WMo5Al2 (P-4m2)

The starting structure is a calculated one from the Open Quantum Materials Database.

r2SCAN: meta-GGA DFT, gave the structure
PBEsol: plane-wave DFT, relaxed for itself
SevenNet-0: machine-learned potential, relaxed for itself

Computing times, on virtual CPUs of a shared AMD EPYC server
Method | k-points | One run
r2SCAN | 8×8×8 | 79 s on 1 CPU
PBEsol | 8×8×8 | 71 s on 1 CPU
r2SCAN+D3(BJ)+SOC | 8×8×8 | 85 s on 2 CPUs
HSE06 | 7×7×7 | 68 s on 6 CPUs
SevenNet-0 | n/a | under 1 s on 1 CPU
One run is the wall time to compute the 8-atom cell from scratch, at fixed geometry with those k-points, plus any analysis of its bands, orbitals and charges, which differs between methods.

The resistivity is only the part that phonons cause in a perfect, ordered crystal, by the Boltzmann equation with harmonic phonons and no thermal expansion. In tests, half of 74 compounds measured 1.1 to 2 times r2SCAN's value, or 1.2 to 2.1 times PBEsol's, in part from their defects. A quarter measured more, carbides often several times as much, and a few about a third less than was computed. Spin-orbit coupling is left out, and can matter with W: in tests with Ta, W, Re, Ir and Pt, leaving it out put the resistivity 4 to 36% low. The mean over directions is the inverse of the mean conductivity, and is near a polycrystal's value.

data_WMo5Al2
_symmetry_space_group_name_H-M 'P-4m2'
_symmetry_Int_Tables_number 115
_cell_length_a 4.939
_cell_length_b 4.939
_cell_length_c 4.974
_cell_angle_alpha 90
_cell_angle_beta 90
_cell_angle_gamma 90
loop_
_atom_site_label
_atom_site_fract_x
_atom_site_fract_y
_atom_site_fract_z
Al1 0.5 0 0.2517
Mo1 0 0 0.5
Mo2 0.2497 0.5 0.2483
W1 0 0 0

At 0 K, r2SCAN finds no imaginary vibration in a supercell of 144 atoms.

Property | r2SCAN | PBEsol | SevenNet-0
Formation energy (eV/atom) | −0.231 | −0.217 | −0.251
Volume per atom (Å³) | 15.17 | 14.94 | 15.45
Resistivity from phonons at 300 K (mean over directions), in μΩ cm | 22.9 | 20.8 | n/a
Bulk modulus (GPa) | n/a | 244 | 247

It has no band gap in r2SCAN, and the states at the Fermi level are mainly Mo d. It has none in HSE06 either.